Relaxed structures: LiAgAl2S4

One point defect at a time was put into LiAgAl2S4: S vacancy; Al-on-Ag antisite. The perfect cell has 40 atoms. Its lattice was held, and the atoms relaxed.

LiAgAl2S4 (I-42m), relaxed in HSE06:
{"group": "I-42m", "cell": {"a": 5.256, "c": 11.82}, "sites": [["Ag", "2b", 0, 0, 0.5], ["Al", "4d", 0, 0.5, 0.25], ["Li", "2a", 0, 0, 0], ["S", "8i", 0.2392, 0.2392, 0.1394]]}

LiAgAl2S4 (I-42m), relaxed in PBEsol:
{"group": "I-42m", "cell": {"a": 5.236, "c": 11.641}, "sites": [["Ag", "2b", 0, 0, 0.5], ["Al", "4d", 0, 0.5, 0.25], ["Li", "2a", 0, 0, 0], ["S", "8i", 0.2406, 0.2406, 0.1368]]}

A neutral S vacancy in LiAgAl2S4 (I-42m), 40-atom cell, relaxed in HSE06:
39
Lattice="-7.8841 2.628 -5.9102 7.8841 -2.628 -5.9102 -2.628 -7.8841 -5.9102" pbc="T T T"
Al 0.032 -7.877 -14.807
Al -2.658 -5.237 -14.747
S -6.501 -6.58 -13.556
S -1.235 -6.514 -13.493
S -3.941 -3.924 -13.408
Li -5.213 -5.307 -11.886
Li -0.003 -5.193 -11.873
Ag 2.621 -7.888 -11.826
Ag -3.219 -2.032 -10.648
S -1.358 -3.89 -10.252
S 3.996 -9.264 -10.185
S -3.965 -6.565 -10.193
S 1.245 -6.487 -10.204
S -6.455 -4.008 -10.219
S 1.275 -1.253 -10.199
Al 0.022 -7.911 -8.922
Al -2.606 -5.268 -8.908
Al 2.665 -5.291 -8.867
Al -5.158 -2.617 -8.944
Al 0.003 -2.632 -8.904
Al -2.635 -0.09 -8.944
S -1.349 -6.653 -7.615
S -3.865 -3.913 -7.581
S 1.354 -3.914 -7.601
S -6.543 -1.378 -7.637
S -1.345 -1.377 -7.572
S 3.916 -1.381 -7.592
S 6.565 -3.985 -7.505
Li 2.614 -2.635 -6.022
Ag -0.003 -5.287 -5.924
Li -2.609 -2.65 -5.923
Ag -5.236 -0.008 -5.92
Ag 0.079 -0.033 -5.918
S -1.368 -3.918 -4.271
S 1.423 -1.465 -4.288
S -3.872 -1.387 -4.28
Al -2.581 -0.059 -2.951
Al -0.023 -2.643 -2.947
Li -0.011 -0.018 -0.053

A neutral S vacancy in LiAgAl2S4 (I-42m), 40-atom cell, relaxed in PBEsol:
39
Lattice="-7.854 2.618 -5.8204 7.854 -2.618 -5.8204 -2.618 -7.854 -5.8204" pbc="T T T"
Al 0.032 -7.843 -14.573
Al -2.658 -5.201 -14.493
S -1.237 -6.488 -13.246
S -3.918 -3.873 -13.118
Ag 2.619 -7.835 -11.658
Li -5.215 -5.333 -11.717
Li 0.032 -5.161 -11.694
Ag -3.182 -2.05 -10.613
S 3.978 -9.193 -10.06
S -3.947 -6.561 -10.053
S 1.257 -6.464 -10.066
S -6.441 -3.999 -10.11
S -1.359 -3.863 -10.137
S 1.284 -1.255 -10.076
Al -5.101 -2.599 -8.883
Al -2.635 -0.127 -8.885
Al 0.017 -7.886 -8.792
Al -2.592 -5.245 -8.779
Al 0.004 -2.62 -8.768
Al 2.647 -5.26 -8.703
S -1.332 -6.615 -7.469
S -3.861 -3.891 -7.462
S -6.482 -1.376 -7.528
S -1.346 -1.354 -7.452
S -3.862 1.257 -7.542
S 1.335 -3.892 -7.433
S 3.895 -1.368 -7.422
S 6.504 -3.99 -7.31
Li -2.624 -7.851 -5.864
Ag -0.016 -5.257 -5.818
Li 2.675 -2.703 -5.842
Li -2.608 -2.627 -5.838
Ag -5.215 -0.011 -5.84
Ag 0.058 -0.035 -5.843
S 1.382 -1.445 -4.253
S -1.37 -3.9 -4.217
S -3.873 -1.368 -4.224
Al -0.031 -2.628 -2.88
Al -2.58 -0.056 -2.876

A neutral S vacancy in LiAgAl2S4 (I-42m), 40-atom cell, relaxed in r2SCAN:
39
Lattice="-7.8833 2.6278 -5.8921 7.8833 -2.6278 -5.8921 -2.6278 -7.8833 -5.8921" pbc="T T T"
Al 0.027 -7.885 -14.756
Al -2.653 -5.224 -14.69
S -6.499 -6.59 -13.524
S -1.236 -6.514 -13.444
S -3.937 -3.913 -13.343
Li -5.219 -5.323 -11.852
Ag 2.621 -7.877 -11.798
Li 0.005 -5.187 -11.835
Ag -3.244 -2.006 -10.624
S 4.006 -9.239 -10.164
S -3.965 -6.576 -10.163
S 1.253 -6.486 -10.175
S -6.471 -4.02 -10.201
S -1.366 -3.883 -10.235
S 1.277 -1.261 -10.175
Al 0.022 -7.91 -8.9
Al -2.605 -5.269 -8.89
Al -5.163 -2.631 -8.94
Al 0.001 -2.637 -8.88
Al -2.621 -0.083 -8.94
Al 2.662 -5.287 -8.828
S -1.345 -6.648 -7.592
S -3.868 -3.914 -7.566
S 1.347 -3.912 -7.566
S -6.53 -1.38 -7.62
S -1.345 -1.37 -7.555
S 3.912 -1.384 -7.554
S 6.559 -3.991 -7.46
Li 2.652 -2.681 -5.959
Ag -0.014 -5.283 -5.903
Li -2.614 -2.644 -5.909
Ag -5.231 -0.009 -5.906
Ag 0.076 -0.037 -5.906
S -1.366 -3.911 -4.257
S 1.415 -1.46 -4.282
S -3.877 -1.383 -4.264
Al -0.021 -2.638 -2.931
Al -2.583 -0.061 -2.93
Li -0.003 -0.01 -0.051

A neutral Al-on-Ag antisite in LiAgAl2S4 (I-42m), 40-atom cell, relaxed in HSE06:
{"group": "I-4", "cell": {"a": 11.753, "c": 11.82}, "sites": [["Ag", "8g", 0.1024, 0.8061, 0.2451], ["Al", "2a", 0, 0, 0], ["Al", "2b", 0, 0, 0.5], ["Al", "2d", 0, 0.5, 0.75], ["Al", "8g", 0.1013, 0.2998, 0.0094], ["Al", "8g", 0.1014, 0.2957, 0.4892], ["Li", "2c", 0, 0.5, 0.25], ["Li", "8g", 0.0924, 0.7931, 0.7524], ["S", "8g", 0.0446, 0.1539, 0.6072], ["S", "8g", 0.048, 0.6471, 0.381], ["S", "8g", 0.0543, 0.6582, 0.9064], ["S", "8g", 0.0603, 0.1432, 0.1146], ["S", "8g", 0.2364, 0.7461, 0.6134]]}

A neutral Al-on-Ag antisite in LiAgAl2S4 (I-42m), 40-atom cell, relaxed in PBEsol:
{"group": "I-4", "cell": {"a": 11.708, "c": 11.641}, "sites": [["Ag", "8g", 0.0947, 0.3002, 0.0023], ["Al", "2b", 0, 0, 0.5], ["Al", "2c", 0, 0.5, 0.25], ["Al", "2d", 0, 0.5, 0.75], ["Al", "8g", 0.0968, 0.7984, 0.2532], ["Al", "8g", 0.1043, 0.7992, 0.7467], ["Li", "2a", 0, 0, 0], ["Li", "8g", 0.1049, 0.3025, 0.4971], ["S", "8g", 0.0425, 0.6508, 0.3659], ["S", "8g", 0.0482, 0.1475, 0.6253], ["S", "8g", 0.049, 0.1432, 0.1398], ["S", "8g", 0.0576, 0.6488, 0.8611], ["S", "8g", 0.2451, 0.7504, 0.1364]]}

A neutral Al-on-Ag antisite in LiAgAl2S4 (I-42m), 40-atom cell, relaxed in r2SCAN:
{"group": "I-4", "cell": {"a": 11.752, "c": 11.784}, "sites": [["Ag", "8g", 0.1021, 0.8074, 0.2446], ["Al", "2a", 0, 0, 0], ["Al", "2b", 0, 0, 0.5], ["Al", "2d", 0, 0.5, 0.75], ["Al", "8g", 0.1014, 0.2956, 0.4882], ["Al", "8g", 0.1014, 0.3, 0.0102], ["Li", "2c", 0, 0.5, 0.25], ["Li", "8g", 0.0917, 0.7917, 0.7525], ["S", "8g", 0.0449, 0.154, 0.6072], ["S", "8g", 0.0481, 0.648, 0.3797], ["S", "8g", 0.054, 0.6567, 0.9069], ["S", "8g", 0.0609, 0.1428, 0.1152], ["S", "8g", 0.2366, 0.7454, 0.6139]]}
